Relaxed structures: ZrMoC2

In ZrMoC2 at 9 GPa, every Zr atom was replaced by Al, Ti or V. Each began in the structure of ZrMoC2, and the atoms and the lattice relaxed at 9 GPa within its symmetry.

ZrMoC2 (R-3m), at 9 GPa, relaxed in PBEsol (VASP):
{"group": "R-3m", "cell": {"a": 3.136, "c": 15.421}, "sites": [["C", "6c", 0, 0, 0.2553], ["Mo", "3a", 0, 0, 0], ["Zr", "3b", 0, 0, 0.5]]}

ZrMoC2 (R-3m), at 9 GPa, relaxed in LDA (CP2K):
{"group": "R-3m", "cell": {"a": 3.118, "c": 15.332}, "sites": [["C", "6c", 0, 0, 0.255], ["Mo", "3a", 0, 0, 0], ["Zr", "3b", 0, 0, 0.5]]}

AlMoC2 (R-3m), at 9 GPa, relaxed in PBE (GPAW):
{"group": "R-3m", "cell": {"a": 2.959, "c": 15.27}, "sites": [["Al", "3b", 0, 0, 0.5], ["C", "6c", 0, 0, 0.2478], ["Mo", "3a", 0, 0, 0]]}

AlMoC2 (R-3m), at 9 GPa, relaxed in LDA (CP2K):
{"group": "R-3m", "cell": {"a": 2.921, "c": 15.051}, "sites": [["Al", "3b", 0, 0, 0.5], ["C", "6c", 0, 0, 0.2473], ["Mo", "3a", 0, 0, 0]]}

TiMoC2 (R-3m), at 9 GPa, relaxed in LDA (CP2K):
{"group": "R-3m", "cell": {"a": 2.99, "c": 14.776}, "sites": [["C", "6c", 0, 0, 0.2481], ["Mo", "3a", 0, 0, 0], ["Ti", "3b", 0, 0, 0.5]]}

VMoC2 (R-3m), at 9 GPa, relaxed in PBE (GPAW):
{"group": "R-3m", "cell": {"a": 2.992, "c": 14.677}, "sites": [["C", "6c", 0, 0, 0.2459], ["Mo", "3a", 0, 0, 0], ["V", "3b", 0, 0, 0.5]]}

VMoC2 (R-3m), at 9 GPa, relaxed in PBEsol (VASP):
{"group": "R-3m", "cell": {"a": 2.966, "c": 14.546}, "sites": [["C", "6c", 0, 0, 0.2453], ["Mo", "3a", 0, 0, 0], ["V", "3b", 0, 0, 0.5]]}

VMoC2 (R-3m), at 9 GPa, relaxed in LDA (CP2K):
{"group": "R-3m", "cell": {"a": 2.951, "c": 14.459}, "sites": [["C", "6c", 0, 0, 0.245], ["Mo", "3a", 0, 0, 0], ["V", "3b", 0, 0, 0.5]]}
